Relaxed structures: TiPt4Se10

In TiPt4Se10, one Pt atom in 12 (site 1 of 2) was replaced by Al, Ga or Bi. All runs used one cell of 45 atoms, in which the atoms and the lattice relaxed.

Al substituting for Pt (site 1 of 2) in TiPt4Se10 (P-3m1), 1 in 12, relaxed in r2SCAN+D3(BJ):
{"group": "P31m", "cell": {"a": 6.392, "c": 27.022}, "sites": [["Al", "1a", 0, 0, 0.4025], ["Pt", "1a", 0, 0, 0.2075], ["Pt", "1a", 0, 0, 0.598], ["Pt", "1a", 0, 0, 0.7922], ["Pt", "2b", "1/3", "2/3", 0.2081], ["Pt", "2b", "1/3", "2/3", 0.4025], ["Pt", "2b", "1/3", "2/3", 0.5974], ["Pt", "2b", "1/3", "2/3", 0.7921], ["Se", "3c", 0, 0.3319, 0.5489], ["Se", "3c", 0, 0.3332, 0.7437], ["Se", "3c", 0, 0.3333, 0.9459], ["Se", "3c", 0, 0.3343, 0.159], ["Se", "3c", 0, 0.3365, 0.3531], ["Se", "3c", 0, 0.6637, 0.452], ["Se", "3c", 0, 0.6659, 0.6462], ["Se", "3c", 0, 0.6666, 0.8411], ["Se", "3c", 0, 0.6667, 0.0538], ["Se", "3c", 0, 0.6683, 0.2563], ["Ti", "1a", 0, 0, 0], ["Ti", "2b", "1/3", "2/3", 0.9999]]}

Al substituting for Pt (site 1 of 2) in TiPt4Se10 (P-3m1), 1 in 12, relaxed in rVV10:
{"group": "P31m", "cell": {"a": 6.536, "c": 26.944}, "sites": [["Al", "1a", 0, 0, 0.4024], ["Pt", "1a", 0, 0, 0.2057], ["Pt", "1a", 0, 0, 0.5991], ["Pt", "1a", 0, 0, 0.7932], ["Pt", "2b", "1/3", "2/3", 0.2063], ["Pt", "2b", "1/3", "2/3", 0.4026], ["Pt", "2b", "1/3", "2/3", 0.5985], ["Pt", "2b", "1/3", "2/3", 0.7931], ["Se", "3c", 0, 0.3319, 0.5487], ["Se", "3c", 0, 0.3332, 0.7436], ["Se", "3c", 0, 0.3333, 0.9448], ["Se", "3c", 0, 0.3341, 0.1562], ["Se", "3c", 0, 0.3359, 0.352], ["Se", "3c", 0, 0.6645, 0.4532], ["Se", "3c", 0, 0.666, 0.6484], ["Se", "3c", 0, 0.6666, 0.8432], ["Se", "3c", 0, 0.6667, 0.0541], ["Se", "3c", 0, 0.6682, 0.2558], ["Ti", "1a", 0, 0, 0.9996], ["Ti", "2b", "1/3", "2/3", 0.9995]]}

Ga substituting for Pt (site 1 of 2) in TiPt4Se10 (P-3m1), 1 in 12, relaxed in r2SCAN+D3(BJ):
{"group": "P31m", "cell": {"a": 6.403, "c": 26.899}, "sites": [["Ga", "1a", 0, 0, 0.4025], ["Pt", "1a", 0, 0, 0.2076], ["Pt", "1a", 0, 0, 0.599], ["Pt", "1a", 0, 0, 0.7913], ["Pt", "2b", "1/3", "2/3", 0.2084], ["Pt", "2b", "1/3", "2/3", 0.4026], ["Pt", "2b", "1/3", "2/3", 0.5983], ["Pt", "2b", "1/3", "2/3", 0.7913], ["Se", "3c", 0, 0.3318, 0.5496], ["Se", "3c", 0, 0.3332, 0.7428], ["Se", "3c", 0, 0.3333, 0.9453], ["Se", "3c", 0, 0.3346, 0.1591], ["Se", "3c", 0, 0.341, 0.3526], ["Se", "3c", 0, 0.6591, 0.4526], ["Se", "3c", 0, 0.6658, 0.6472], ["Se", "3c", 0, 0.6666, 0.8404], ["Se", "3c", 0, 0.6667, 0.0536], ["Se", "3c", 0, 0.6685, 0.2567], ["Ti", "1a", 0, 0, 0.9996], ["Ti", "2b", "1/3", "2/3", 0.9995]]}

Ga substituting for Pt (site 1 of 2) in TiPt4Se10 (P-3m1), 1 in 12, relaxed in rVV10:
{"group": "P31m", "cell": {"a": 6.548, "c": 26.879}, "sites": [["Ga", "1a", 0, 0, 0.4021], ["Pt", "1a", 0, 0, 0.2057], ["Pt", "1a", 0, 0, 0.5993], ["Pt", "1a", 0, 0, 0.7931], ["Pt", "2b", "1/3", "2/3", 0.2066], ["Pt", "2b", "1/3", "2/3", 0.4025], ["Pt", "2b", "1/3", "2/3", 0.5986], ["Pt", "2b", "1/3", "2/3", 0.793], ["Se", "3c", 0, 0.3318, 0.5488], ["Se", "3c", 0, 0.3332, 0.7434], ["Se", "3c", 0, 0.3333, 0.9447], ["Se", "3c", 0, 0.3345, 0.1564], ["Se", "3c", 0, 0.3422, 0.3513], ["Se", "3c", 0, 0.6584, 0.4537], ["Se", "3c", 0, 0.6659, 0.6486], ["Se", "3c", 0, 0.6666, 0.843], ["Se", "3c", 0, 0.6667, 0.054], ["Se", "3c", 0, 0.6685, 0.256], ["Ti", "1a", 0, 0, 0.9996], ["Ti", "2b", "1/3", "2/3", 0.9994]]}

Bi substituting for Pt (site 1 of 2) in TiPt4Se10 (P-3m1), 1 in 12, relaxed in r2SCAN+D3(BJ):
{"group": "P31m", "cell": {"a": 6.42, "c": 27.69}, "sites": [["Bi", "1a", 0, 0, 0.4026], ["Pt", "1a", 0, 0, 0.1977], ["Pt", "1a", 0, 0, 0.6074], ["Pt", "1a", 0, 0, 0.7954], ["Pt", "2b", "1/3", "2/3", 0.1985], ["Pt", "2b", "1/3", "2/3", 0.403], ["Pt", "2b", "1/3", "2/3", 0.6066], ["Pt", "2b", "1/3", "2/3", 0.7953], ["Se", "3c", 0, 0.3312, 0.5593], ["Se", "3c", 0, 0.3333, 0.7484], ["Se", "3c", 0, 0.3333, 0.9442], ["Se", "3c", 0, 0.3347, 0.1511], ["Se", "3c", 0, 0.3691, 0.3495], ["Se", "3c", 0, 0.6319, 0.4564], ["Se", "3c", 0, 0.6655, 0.6538], ["Se", "3c", 0, 0.6666, 0.8427], ["Se", "3c", 0, 0.6667, 0.0491], ["Se", "3c", 0, 0.6689, 0.2456], ["Ti", "1a", 0, 0, 0.9968], ["Ti", "2b", "1/3", "2/3", 0.9967]]}

Bi substituting for Pt (site 1 of 2) in TiPt4Se10 (P-3m1), 1 in 12, relaxed in rVV10:
{"group": "P31m", "cell": {"a": 6.577, "c": 27.255}, "sites": [["Bi", "1a", 0, 0, 0.4024], ["Pt", "1a", 0, 0, 0.1997], ["Pt", "1a", 0, 0, 0.605], ["Pt", "1a", 0, 0, 0.7949], ["Pt", "2b", "1/3", "2/3", 0.2008], ["Pt", "2b", "1/3", "2/3", 0.4028], ["Pt", "2b", "1/3", "2/3", 0.6041], ["Pt", "2b", "1/3", "2/3", 0.795], ["Se", "3c", 0, 0.3309, 0.5552], ["Se", "3c", 0, 0.3332, 0.9438], ["Se", "3c", 0, 0.3334, 0.7464], ["Se", "3c", 0, 0.3347, 0.1517], ["Se", "3c", 0, 0.3686, 0.3474], ["Se", "3c", 0, 0.6322, 0.4582], ["Se", "3c", 0, 0.6657, 0.653], ["Se", "3c", 0, 0.6667, 0.0511], ["Se", "3c", 0, 0.6668, 0.8439], ["Se", "3c", 0, 0.6693, 0.2493], ["Ti", "1a", 0, 0, 0.9978], ["Ti", "2b", "1/3", "2/3", 0.9975]]}
